Relaxed structures: Zr4Se7S

In Zr4Se7S, every Zr atom was replaced by Ti, Mo, Sn or Hf. Each began in the structure of Zr4Se7S, and the atoms and the lattice relaxed within its symmetry.

Zr4Se7S (Cm), relaxed in r2SCAN+rVV10 (our DFT code):
{"group": "Cm", "cell": {"a": 25.791, "b": 3.777, "c": 6.538, "beta": 104.63}, "sites": [["S", "2a", 0.0573, 0.5, 0.5565], ["Se", "2a", 0.0645, 0, 0.0633], ["Se", "2a", 0.1864, 0, 0.5212], ["Se", "2a", 0.1867, 0.5, 0.0201], ["Se", "2a", 0.3126, 0, 0.3135], ["Se", "2a", 0.3127, 0.5, 0.8127], ["Se", "2a", 0.438, 0.5, 0.6048], ["Se", "2a", 0.4388, 0, 0.1045], ["Zr", "2a", 0.0014, 0.5, 0.8317], ["Zr", "2a", 0.0025, 0, 0.3378], ["Zr", "2a", 0.2493, 0.5, 0.4167], ["Zr", "2a", 0.2497, 0, 0.917]]}

Zr4Se7S (Cm), relaxed in BEEF-vdW (VASP):
{"group": "Cm", "cell": {"a": 27.529, "b": 3.801, "c": 6.577, "beta": 103.72}, "sites": [["S", "2a", 0.0538, 0.5, 0.5523], ["Se", "2a", 0.0613, 0, 0.0597], ["Se", "2a", 0.1897, 0, 0.5248], ["Se", "2a", 0.1899, 0.5, 0.024], ["Se", "2a", 0.3089, 0, 0.3099], ["Se", "2a", 0.309, 0.5, 0.8092], ["Se", "2a", 0.4417, 0.5, 0.6087], ["Se", "2a", 0.4424, 0, 0.1078], ["Zr", "2a", 0.0017, 0.5, 0.8318], ["Zr", "2a", 0.0028, 0, 0.3377], ["Zr", "2a", 0.2492, 0.5, 0.4168], ["Zr", "2a", 0.2495, 0, 0.9171]]}

Zr4Se7S (Cm), relaxed in LDA (SIESTA):
{"group": "Cm", "cell": {"a": 24.775, "b": 3.698, "c": 6.397, "beta": 104.87}, "sites": [["S", "2a", 0.06, 0.5, 0.5596], ["Se", "2a", 0.0676, 0, 0.066], ["Se", "2a", 0.1833, 0, 0.5181], ["Se", "2a", 0.1836, 0.5, 0.0173], ["Se", "2a", 0.316, 0, 0.3168], ["Se", "2a", 0.3162, 0.5, 0.8161], ["Se", "2a", 0.4346, 0.5, 0.6017], ["Se", "2a", 0.4355, 0, 0.102], ["Zr", "2a", 0.0011, 0.5, 0.8309], ["Zr", "2a", 0.0027, 0, 0.3381], ["Zr", "2a", 0.2495, 0.5, 0.4167], ["Zr", "2a", 0.2498, 0, 0.9165]]}

Ti4Se7S (Cm), relaxed in rVV10 (our DFT code):
{"group": "Cm", "cell": {"a": 25.481, "b": 3.558, "c": 6.152, "beta": 103.91}, "sites": [["S", "2a", 0.057, 0.5, 0.5559], ["Se", "2a", 0.0649, 0, 0.0645], ["Se", "2a", 0.1861, 0, 0.5212], ["Se", "2a", 0.1865, 0.5, 0.0199], ["Se", "2a", 0.3125, 0, 0.3132], ["Se", "2a", 0.3127, 0.5, 0.8123], ["Se", "2a", 0.4379, 0.5, 0.6055], ["Se", "2a", 0.4388, 0, 0.1039], ["Ti", "2a", 0.0019, 0.5, 0.8306], ["Ti", "2a", 0.0031, 0, 0.3399], ["Ti", "2a", 0.249, 0.5, 0.4163], ["Ti", "2a", 0.2495, 0, 0.9167]]}

Mo4Se7S (Cm), relaxed in r2SCAN+rVV10 (our DFT code):
{"group": "Cm", "cell": {"a": 26.387, "b": 3.271, "c": 5.92, "beta": 100.42}, "sites": [["Mo", "2a", 0.0045, 0, 0.624], ["Mo", "2a", 0.2468, 0.5, 0.0064], ["Mo", "2a", 0.2527, 0, 0.6299], ["Mo", "2a", 0.4979, 0, 0.2402], ["S", "2a", 0.0664, 0.5, 0.5669], ["Se", "2a", 0.0559, 0, 0.0542], ["Se", "2a", 0.1783, 0, 0.8458], ["Se", "2a", 0.1954, 0.5, 0.3502], ["Se", "2a", 0.3035, 0, 0.2858], ["Se", "2a", 0.3213, 0.5, 0.7911], ["Se", "2a", 0.4294, 0.5, 0.2923], ["Se", "2a", 0.4476, 0, 0.813]]}

Mo4Se7S (Cm), relaxed in rVV10 (our DFT code):
{"group": "Cm", "cell": {"a": 26.265, "b": 3.321, "c": 6.02, "beta": 100.61}, "sites": [["Mo", "2a", 0.0021, 0.5, 0.7605], ["Mo", "2a", 0.2473, 0.5, 0.3692], ["Mo", "2a", 0.2534, 0, 0.993], ["Mo", "2a", 0.4951, 0.5, 0.377], ["S", "2a", 0.4324, 0, 0.4342], ["Se", "2a", 0.0532, 0.5, 0.1885], ["Se", "2a", 0.0721, 0, 0.7083], ["Se", "2a", 0.1772, 0, 0.2067], ["Se", "2a", 0.1955, 0.5, 0.7127], ["Se", "2a", 0.3059, 0, 0.6498], ["Se", "2a", 0.3233, 0.5, 0.1547], ["Se", "2a", 0.4427, 0.5, 0.9455]]}

Sn4Se7S (Cm), relaxed in r2SCAN+rVV10 (our DFT code):
{"group": "Cm", "cell": {"a": 25.707, "b": 3.806, "c": 6.587, "beta": 104.83}, "sites": [["S", "2a", 0.0589, 0.5, 0.5582], ["Se", "2a", 0.0653, 0, 0.0656], ["Se", "2a", 0.1856, 0, 0.851], ["Se", "2a", 0.186, 0.5, 0.3539], ["Se", "2a", 0.3131, 0, 0.3121], ["Se", "2a", 0.3133, 0.5, 0.8141], ["Se", "2a", 0.4377, 0.5, 0.2713], ["Se", "2a", 0.4381, 0, 0.7717], ["Sn", "2a", 0.0014, 0.5, 0.1703], ["Sn", "2a", 0.0015, 0, 0.6663], ["Sn", "2a", 0.2491, 0.5, 0.0822], ["Sn", "2a", 0.2498, 0, 0.5832]]}

Hf4Se7S (Cm), relaxed in r2SCAN+rVV10 (our DFT code) (doubtful):
{"group": "Cm", "cell": {"a": 25.844, "b": 3.739, "c": 6.471, "beta": 104.45}, "sites": [["Hf", "2a", 0.0015, 0.5, 0.8318], ["Hf", "2a", 0.0022, 0, 0.3376], ["Hf", "2a", 0.2493, 0.5, 0.4166], ["Hf", "2a", 0.2498, 0, 0.917], ["S", "2a", 0.0568, 0.5, 0.5561], ["Se", "2a", 0.064, 0, 0.0631], ["Se", "2a", 0.1869, 0, 0.5216], ["Se", "2a", 0.1872, 0.5, 0.0205], ["Se", "2a", 0.3121, 0, 0.3128], ["Se", "2a", 0.3122, 0.5, 0.812], ["Se", "2a", 0.4385, 0.5, 0.6057], ["Se", "2a", 0.4392, 0, 0.105]]}

Hf4Se7S (Cm), relaxed in rVV10 (our DFT code):
{"group": "Cm", "cell": {"a": 25.812, "b": 3.781, "c": 6.543, "beta": 104.63}, "sites": [["Hf", "2a", 0.0015, 0.5, 0.8318], ["Hf", "2a", 0.0026, 0, 0.3381], ["Hf", "2a", 0.2492, 0.5, 0.4164], ["Hf", "2a", 0.2498, 0, 0.9168], ["S", "2a", 0.0576, 0.5, 0.5571], ["Se", "2a", 0.0654, 0, 0.0644], ["Se", "2a", 0.1856, 0, 0.5203], ["Se", "2a", 0.186, 0.5, 0.019], ["Se", "2a", 0.3133, 0, 0.3141], ["Se", "2a", 0.3135, 0.5, 0.8131], ["Se", "2a", 0.4373, 0.5, 0.6046], ["Se", "2a", 0.4381, 0, 0.104]]}

Hf4Se7S (Cm), relaxed in BEEF-vdW (VASP):
{"group": "Cm", "cell": {"a": 27.55, "b": 3.765, "c": 6.515, "beta": 103.62}, "sites": [["Hf", "2a", 0.0017, 0.5, 0.8331], ["Hf", "2a", 0.0024, 0, 0.3388], ["Hf", "2a", 0.2492, 0.5, 0.4154], ["Hf", "2a", 0.2496, 0, 0.9156], ["S", "2a", 0.0533, 0.5, 0.5535], ["Se", "2a", 0.0609, 0, 0.0612], ["Se", "2a", 0.1902, 0, 0.5237], ["Se", "2a", 0.1904, 0.5, 0.0229], ["Se", "2a", 0.3085, 0, 0.3081], ["Se", "2a", 0.3086, 0.5, 0.8075], ["Se", "2a", 0.4421, 0.5, 0.6107], ["Se", "2a", 0.4427, 0, 0.1094]]}

Hf4Se7S (Cm), relaxed in LDA (SIESTA):
{"group": "Cm", "cell": {"a": 24.76, "b": 3.66, "c": 6.331, "beta": 104.73}, "sites": [["Hf", "2a", 0.0013, 0.5, 0.8312], ["Hf", "2a", 0.0025, 0, 0.3382], ["Hf", "2a", 0.2494, 0.5, 0.4168], ["Hf", "2a", 0.2497, 0, 0.9168], ["S", "2a", 0.0596, 0.5, 0.5589], ["Se", "2a", 0.067, 0, 0.0657], ["Se", "2a", 0.1838, 0, 0.5186], ["Se", "2a", 0.1842, 0.5, 0.0176], ["Se", "2a", 0.3152, 0, 0.3159], ["Se", "2a", 0.3154, 0.5, 0.8152], ["Se", "2a", 0.4354, 0.5, 0.6026], ["Se", "2a", 0.4362, 0, 0.1024]]}

Mo4Se7S (Cm), held on the lattice of Zr4Se7S, spin-polarized, relaxed in r2SCAN+rVV10 (our DFT code):
{"group": "Cm", "cell": {"a": 25.78, "b": 3.782, "c": 6.536, "beta": 104.64}, "sites": [["Mo", "2a", 0.2511, 0.5, 0.5689], ["Mo", "2a", 0.2542, 0, 0.9502], ["Mo", "2a", 0.4976, 0, 0.6802], ["Mo", "2a", 0.4998, 0.5, 0.3031], ["S", "2a", 0.057, 0.5, 0.4608], ["Se", "2a", 0.0468, 0, 0.9484], ["Se", "2a", 0.1853, 0, 0.6015], ["Se", "2a", 0.2044, 0.5, 0.1173], ["Se", "2a", 0.3001, 0, 0.3964], ["Se", "2a", 0.3205, 0.5, 0.9149], ["Se", "2a", 0.4319, 0.5, 0.5202], ["Se", "2a", 0.4511, 0, 0.0379]]}

Mo4Se7S (Cm), held on the lattice of Zr4Se7S, spin-polarized, relaxed in rVV10 (our DFT code):
{"group": "Cm", "cell": {"a": 25.735, "b": 3.816, "c": 6.59, "beta": 104.77}, "sites": [["Mo", "2a", 0.0015, 0, 0.3144], ["Mo", "2a", 0.2497, 0.5, 0.5695], ["Mo", "2a", 0.2539, 0, 0.9452], ["Mo", "2a", 0.4974, 0, 0.6769], ["S", "2a", 0.0608, 0.5, 0.4647], ["Se", "2a", 0.0504, 0, 0.9513], ["Se", "2a", 0.1823, 0, 0.5969], ["Se", "2a", 0.2015, 0.5, 0.1148], ["Se", "2a", 0.3007, 0, 0.3951], ["Se", "2a", 0.3217, 0.5, 0.9174], ["Se", "2a", 0.4295, 0.5, 0.5176], ["Se", "2a", 0.4502, 0, 0.0361]]}
